Relaxed structures: Cs2CaCdI6

Films of Cs2CaCdI6 with (10-10) faces were cut to different thicknesses. Each has the bulk's composition, and bare surfaces. The in-plane lattice was held at the bulk's, and all atoms relaxed.

Cs2CaCdI6 (P-3m1), relaxed in HSE06:
{"group": "P-3m1", "cell": {"a": 8.497, "c": 7.421}, "sites": [["Ca", "1a", 0, 0, 0], ["Cd", "1b", 0, 0, 0.5], ["Cs", "2d", "1/3", "2/3", 0.2793], ["I", "6i", 0.1656, 0.3312, 0.7392]]}

Cs2CaCdI6 (P-3m1), relaxed in PBEsol:
{"group": "P-3m1", "cell": {"a": 8.256, "c": 7.19}, "sites": [["Ca", "1a", 0, 0, 0], ["Cd", "1b", 0, 0, 0.5], ["Cs", "2d", "1/3", "2/3", 0.2702], ["I", "6i", 0.17, 0.34, 0.7394]]}

Cs2CaCdI6 (P-3m1), relaxed in r2SCAN:
{"group": "P-3m1", "cell": {"a": 8.442, "c": 7.325}, "sites": [["Ca", "1a", 0, 0, 0], ["Cd", "1b", 0, 0, 0.5], ["Cs", "2d", "1/3", "2/3", 0.2687], ["I", "6i", 0.1678, 0.3355, 0.7399]]}

Cs2CaCdI6 (P-3m1), relaxed in r2SCAN+D4:
{"group": "P-3m1", "cell": {"a": 8.377, "c": 7.253}, "sites": [["Ca", "1a", 0, 0, 0], ["Cd", "1b", 0, 0, 0.5], ["Cs", "2d", "1/3", "2/3", 0.2621], ["I", "6i", 0.1691, 0.3383, 0.7402]]}

The (10-10) surface of Cs2CaCdI6 (P-3m1), 7.1 Å film, relaxed in HSE06:
10
Lattice="7.4274 0 0 0 8.4949 0 0 0 17.8629" pbc="T T F"
I 1.985 4.247 6.539
Cs 1.994 0 6.988
I 5.519 2.116 7.658
I 5.519 6.379 7.658
Ca 0 4.247 8.931
Cd 3.714 4.247 8.931
I 1.908 2.116 10.205
I 1.908 6.379 10.205
Cs 5.433 0 10.875
I 5.443 4.247 11.324

The (10-10) surface of Cs2CaCdI6 (P-3m1), 7.1 Å film, relaxed in PBEsol:
10
Lattice="7.1902 0 0 0 8.2563 0 0 0 17.8629" pbc="T T F"
I 1.913 4.128 6.541
Cs 1.876 0 7.025
I 5.341 2.013 7.651
I 5.341 6.244 7.651
Ca 0 4.128 8.931
Cd 3.595 4.128 8.931
I 1.849 2.013 10.212
I 1.849 6.244 10.212
Cs 5.314 0 10.838
I 5.277 4.128 11.322

The (10-10) surface of Cs2CaCdI6 (P-3m1), 7.1 Å film, relaxed in r2SCAN:
10
Lattice="7.3254 0 0 0 8.4436 0 0 0 17.8629" pbc="T T F"
I 1.948 4.222 6.521
Cs 1.911 0 6.972
I 5.447 2.083 7.644
I 5.447 6.361 7.644
Ca 0 4.222 8.931
Cd 3.663 4.222 8.931
I 1.878 2.083 10.219
I 1.878 6.361 10.219
Cs 5.414 0 10.891
I 5.377 4.222 11.342

The (10-10) surface of Cs2CaCdI6 (P-3m1), 7.1 Å film, relaxed in r2SCAN+D4:
10
Lattice="7.2531 0 0 0 8.3759 0 0 0 17.8629" pbc="T T F"
I 1.923 4.188 6.512
Cs 1.867 0 6.958
I 5.393 2.051 7.641
I 5.393 6.325 7.641
Ca 0 4.188 8.931
Cd 3.627 4.188 8.931
I 1.86 2.051 10.221
I 1.86 6.325 10.221
Cs 5.386 0 10.905
I 5.33 4.188 11.351

The (10-10) surface of Cs2CaCdI6 (P-3m1), 14.3 Å film, relaxed in HSE06:
20
Lattice="7.4274 0 0 0 8.4949 0 0 0 25.0128" pbc="T T F"
I 1.915 4.247 6.384
Cs 2 0 6.927
I 5.448 2.08 7.615
I 5.448 6.415 7.615
Cd 3.68 4.247 8.751
Ca 7.359 4.247 8.777
I 1.86 2.168 10.1
I 1.86 6.326 10.1
I 5.405 4.247 11.209
Cs 5.359 0 11.267
Cs 2.069 4.247 13.746
I 2.022 0 13.804
I 5.568 2.079 14.913
I 5.568 6.416 14.913
Ca 0.068 0 16.236
Cd 3.748 0 16.262
I 1.979 2.167 17.398
I 1.979 6.327 17.398
Cs 5.428 4.247 18.086
I 5.512 0 18.629

The (10-10) surface of Cs2CaCdI6 (P-3m1), 14.3 Å film, relaxed in PBEsol:
20
Lattice="7.1902 0 0 0 8.2563 0 0 0 25.0128" pbc="T T F"
I 1.862 4.128 6.49
Cs 1.861 0 7.065
I 5.291 1.967 7.724
I 5.291 6.289 7.724
Cd 3.573 4.128 8.861
Ca 7.139 4.128 8.883
I 1.817 2.063 10.214
I 1.817 6.193 10.214
Cs 5.258 0 11.291
I 5.254 4.128 11.309
I 1.936 0 13.703
Cs 1.932 4.128 13.722
I 5.373 2.065 14.799
I 5.373 6.191 14.799
Ca 0.052 0 16.13
Cd 3.617 0 16.152
I 1.899 2.161 17.289
I 1.899 6.095 17.289
Cs 5.329 4.128 17.948
I 5.328 0 18.522

The (10-10) surface of Cs2CaCdI6 (P-3m1), 14.3 Å film, relaxed in r2SCAN:
20
Lattice="7.3254 0 0 0 8.4436 0 0 0 25.0128" pbc="T T F"
I 1.883 4.222 6.391
Cs 1.879 0 6.931
I 5.38 2.045 7.628
I 5.38 6.399 7.628
Cd 3.628 4.222 8.783
Ca 7.26 4.222 8.802
I 1.831 2.131 10.138
I 1.831 6.313 10.138
Cs 5.362 0 11.274
I 5.341 4.222 11.251
Cs 1.963 4.222 13.739
I 1.985 0 13.762
I 5.494 2.091 14.874
I 5.494 6.352 14.874
Ca 0.065 0 16.21
Cd 3.698 0 16.23
I 1.945 2.177 17.385
I 1.945 6.267 17.385
Cs 5.446 4.222 18.082
I 5.442 0 18.621

The (10-10) surface of Cs2CaCdI6 (P-3m1), 14.3 Å film, relaxed in r2SCAN+D4:
20
Lattice="7.2531 0 0 0 8.3759 0 0 0 25.0128" pbc="T T F"
I 1.844 4.188 6.409
Cs 1.815 0 6.942
I 5.311 2.013 7.65
I 5.311 6.363 7.65
Cd 3.573 4.188 8.809
Ca 7.173 4.188 8.829
I 1.797 2.097 10.164
I 1.797 6.279 10.164
Cs 5.338 0 11.281
I 5.277 4.188 11.279
I 1.976 0 13.734
Cs 1.915 4.188 13.732
I 5.456 2.091 14.848
I 5.456 6.285 14.848
Ca 0.08 0 16.184
Cd 3.68 0 16.204
I 1.942 2.175 17.362
I 1.942 6.201 17.362
Cs 5.438 4.188 18.07
I 5.409 0 18.604

The (10-10) surface of Cs2CaCdI6 (P-3m1), 21.4 Å film, relaxed in HSE06:
30
Lattice="7.4274 0 0 0 8.4949 0 0 0 32.1628" pbc="T T F"
I 1.919 4.247 6.301
Cs 1.979 0 6.843
I 5.453 2.077 7.535
I 5.453 6.418 7.535
Cd 3.685 4.247 8.668
Ca 7.363 4.247 8.693
I 1.866 2.17 10.015
I 1.866 6.325 10.015
I 5.412 4.247 11.127
Cs 5.362 0 11.192
I 1.948 0 13.655
Cs 2.087 4.247 13.659
I 5.496 2.113 14.856
I 5.496 6.382 14.856
Ca 0 0 16.081
Cd 3.714 0 16.081
I 1.932 2.113 17.306
I 1.932 6.382 17.306
I 5.479 0 18.508
Cs 5.341 4.247 18.504
Cs 2.065 0 20.971
I 2.015 4.247 21.035
I 5.562 2.17 22.148
I 5.562 6.325 22.148
Ca 0.065 4.247 23.47
Cd 3.743 4.247 23.495
I 1.975 2.077 24.628
I 1.975 6.418 24.628
Cs 5.449 0 25.32
I 5.508 4.247 25.862

The (10-10) surface of Cs2CaCdI6 (P-3m1), 21.4 Å film, relaxed in PBEsol:
30
Lattice="7.1902 0 0 0 8.2563 0 0 0 32.1628" pbc="T T F"
I 1.864 4.128 6.488
Cs 1.864 0 7.062
I 5.294 1.966 7.728
I 5.294 6.29 7.728
Cd 3.578 4.128 8.858
Ca 7.142 4.128 8.883
I 1.825 2.066 10.209
I 1.825 6.191 10.209
Cs 5.254 0 11.314
I 5.262 4.128 11.314
I 1.881 0 13.659
Cs 1.942 4.128 13.726
I 5.321 2.106 14.857
I 5.321 6.15 14.857
Ca 0 0 16.081
Cd 3.595 0 16.081
I 1.869 2.106 17.306
I 1.869 6.15 17.306
Cs 5.249 4.128 18.437
I 5.31 0 18.504
Cs 1.936 0 20.849
I 1.928 4.128 20.849
I 5.365 2.066 21.954
I 5.365 6.191 21.954
Ca 0.048 4.128 23.28
Cd 3.612 4.128 23.305
I 1.896 1.966 24.435
I 1.896 6.29 24.435
Cs 5.326 0 25.1
I 5.326 4.128 25.675

The (10-10) surface of Cs2CaCdI6 (P-3m1), 21.4 Å film, relaxed in r2SCAN:
30
Lattice="7.3254 0 0 0 8.4436 0 0 0 32.1628" pbc="T T F"
I 1.887 4.222 6.306
Cs 1.882 0 6.845
I 5.385 2.044 7.549
I 5.385 6.399 7.549
Cd 3.633 4.222 8.698
Ca 7.265 4.222 8.72
I 1.841 2.133 10.051
I 1.841 6.31 10.051
Cs 5.356 0 11.211
I 5.352 4.222 11.173
I 1.913 0 13.638
Cs 1.96 4.222 13.665
I 5.424 2.126 14.847
I 5.424 6.318 14.847
Ca 0 0 16.081
Cd 3.663 0 16.081
I 1.901 2.126 17.316
I 1.901 6.318 17.316
I 5.412 0 18.525
Cs 5.366 4.222 18.497
Cs 1.969 0 20.952
I 1.974 4.222 20.99
I 5.484 2.133 22.112
I 5.484 6.31 22.112
Ca 0.06 4.222 23.443
Cd 3.692 4.222 23.465
I 1.941 2.044 24.614
I 1.941 6.399 24.614
Cs 5.443 0 25.318
I 5.439 4.222 25.856

The (10-10) surface of Cs2CaCdI6 (P-3m1), 21.4 Å film, relaxed in r2SCAN+D4:
30
Lattice="7.2531 0 0 0 8.3759 0 0 0 32.1628" pbc="T T F"
I 1.856 4.188 6.345
Cs 1.822 0 6.877
I 5.324 2.012 7.593
I 5.324 6.364 7.593
Cd 3.588 4.188 8.748
Ca 7.187 4.188 8.767
I 1.815 2.099 10.099
I 1.815 6.276 10.099
Cs 5.328 0 11.245
I 5.296 4.188 11.225
I 1.891 0 13.635
Cs 1.893 4.188 13.681
I 5.373 2.126 14.845
I 5.373 6.25 14.845
Ca 0 0 16.081
Cd 3.627 0 16.081
I 1.88 2.126 17.318
I 1.88 6.25 17.318
I 5.362 0 18.528
Cs 5.36 4.188 18.481
Cs 1.925 0 20.918
I 1.957 4.188 20.938
I 5.438 2.099 22.063
I 5.438 6.276 22.063
Ca 0.066 4.188 23.396
Cd 3.665 4.188 23.415
I 1.929 2.012 24.569
I 1.929 6.364 24.569
Cs 5.431 0 25.285
I 5.397 4.188 25.818
